Relaxed structures: Ge3C2

The amount of B in Ge3C2 was varied, by putting it in place of one C atom (site 3 of 4) in cells of 20 and 10 atoms. In each cell the atoms and the lattice relaxed.

B substituting for C (site 3 of 4) in Ge3C2 (Cm), 12.5% B, relaxed in PBE (GPAW):
20
Lattice="-3.1463 1.1838 4.8655 -3.1447 -1.1826 -4.8647 1.5746 -9.3656 -0.1223" pbc="T T T"
B -1.58 -8.698 -4.521
Ge -1.572 -6.635 -3.866
Ge -3.205 -2.448 -2.992
Ge -1.579 -9.463 -2.513
Ge -3.159 -6.509 -1.945
C -0.026 -9.185 -1.289
Ge -3.158 -4.162 -1.286
C -3.117 -9.244 -1.242
C -3.082 -7.943 -0.427
C -0.061 -7.92 -0.439
C -1.57 -3.84 -0.163
C -4.714 -3.742 -0.153
Ge -1.559 -1.727 -0.063
Ge -4.726 -1.683 0.089
C -1.566 -7.58 0.347
Ge -1.576 -5.569 0.979
Ge -3.078 -1.26 1.856
Ge -1.567 -8.288 2.379
Ge -3.135 -5.298 2.914
Ge -3.128 -2.957 3.576

B substituting for C (site 3 of 4) in Ge3C2 (Cm), 25% B, relaxed in PBE (GPAW):
10
Lattice="-3.1575 0 0 0 1.2287 5.0076 1.5787 9.1997 0.2579" pbc="T T T"
Ge 0 7.555 0.306
B 0 1.77 0.429
Ge 0 3.834 1.198
Ge -1.579 7.98 2.146
Ge 0 1.112 2.586
Ge -1.579 4.008 3.182
C -1.579 1.283 3.853
Ge -1.579 6.337 3.911
C -1.579 2.59 4.698
C 0 6.779 5.011
